Relaxed structures: NbPt

One point defect at a time was put into NbPt: Pt vacancy; O interstitial; H interstitial. The perfect cell has 32 atoms. Its lattice was held, and the atoms relaxed.

A neutral Pt vacancy in NbPt (P4/mmm), 32-atom cell, relaxed in r2SCAN:
{"group": "I4/mmm", "cell": {"a": 11.218, "c": 8.216}, "sites": [["Nb", "16k", 0.1256, 0.3744, 0.25], ["Nb", "16m", 0.1235, 0.1235, 0.244], ["Pt", "2b", 0, 0, 0.5], ["Pt", "4c", 0, 0.5, 0], ["Pt", "8h", 0.2496, 0.2496, 0], ["Pt", "8i", 0, 0.2509, 0], ["Pt", "8j", 0, 0.2494, 0.5]]}

A neutral Pt vacancy in NbPt (P4/mmm), 32-atom cell, relaxed in PBEsol:
{"group": "I4/mmm", "cell": {"a": 11.144, "c": 8.163}, "sites": [["Nb", "16k", 0.1257, 0.3743, 0.25], ["Nb", "16m", 0.1234, 0.1234, 0.2438], ["Pt", "2b", 0, 0, 0.5], ["Pt", "4c", 0, 0.5, 0], ["Pt", "8h", 0.2498, 0.2498, 0], ["Pt", "8i", 0, 0.2514, 0], ["Pt", "8j", 0, 0.2495, 0.5]]}

A neutral O interstitial in NbPt (P4/mmm), 32-atom cell, relaxed in r2SCAN:
{"group": "I4/mmm", "cell": {"a": 11.218, "c": 8.216}, "sites": [["Nb", "8h", 0.1277, 0.1277, 0], ["Nb", "8h", 0.1323, 0.1323, 0.5], ["Nb", "16l", 0.1219, 0.3761, 0], ["O", "2b", 0, 0, 0.5], ["Pt", "4d", 0, 0.5, 0.25], ["Pt", "4e", 0, 0, 0.2233], ["Pt", "8f", 0.25, 0.25, 0.25], ["Pt", "16n", 0, 0.2499, 0.2514]]}

A neutral O interstitial in NbPt (P4/mmm), 32-atom cell, relaxed in PBEsol:
{"group": "I4/mmm", "cell": {"a": 11.144, "c": 8.163}, "sites": [["Nb", "8h", 0.1276, 0.1276, 0], ["Nb", "8h", 0.1319, 0.1319, 0.5], ["Nb", "16l", 0.1218, 0.3762, 0], ["O", "2b", 0, 0, 0.5], ["Pt", "4d", 0, 0.5, 0.25], ["Pt", "4e", 0, 0, 0.2239], ["Pt", "8f", 0.25, 0.25, 0.25], ["Pt", "16n", 0, 0.2499, 0.2511]]}

A neutral H interstitial in NbPt (P4/mmm), 32-atom cell, relaxed in r2SCAN:
{"group": "I4/mmm", "cell": {"a": 11.218, "c": 8.216}, "sites": [["H", "2b", 0, 0, 0.5], ["Nb", "8h", 0.1256, 0.1256, 0], ["Nb", "8h", 0.1275, 0.1275, 0.5], ["Nb", "16l", 0.1243, 0.3752, 0], ["Pt", "4d", 0, 0.5, 0.25], ["Pt", "4e", 0, 0, 0.2443], ["Pt", "8f", 0.25, 0.25, 0.25], ["Pt", "16n", 0, 0.25, 0.25]]}

A neutral H interstitial in NbPt (P4/mmm), 32-atom cell, relaxed in PBEsol:
{"group": "I4/mmm", "cell": {"a": 11.144, "c": 8.163}, "sites": [["H", "2b", 0, 0, 0.5], ["Nb", "8h", 0.1255, 0.1255, 0], ["Nb", "8h", 0.1277, 0.1277, 0.5], ["Nb", "16l", 0.1243, 0.3752, 0], ["Pt", "4d", 0, 0.5, 0.25], ["Pt", "4e", 0, 0, 0.2446], ["Pt", "8f", 0.25, 0.25, 0.25], ["Pt", "16n", 0, 0.25, 0.2501]]}
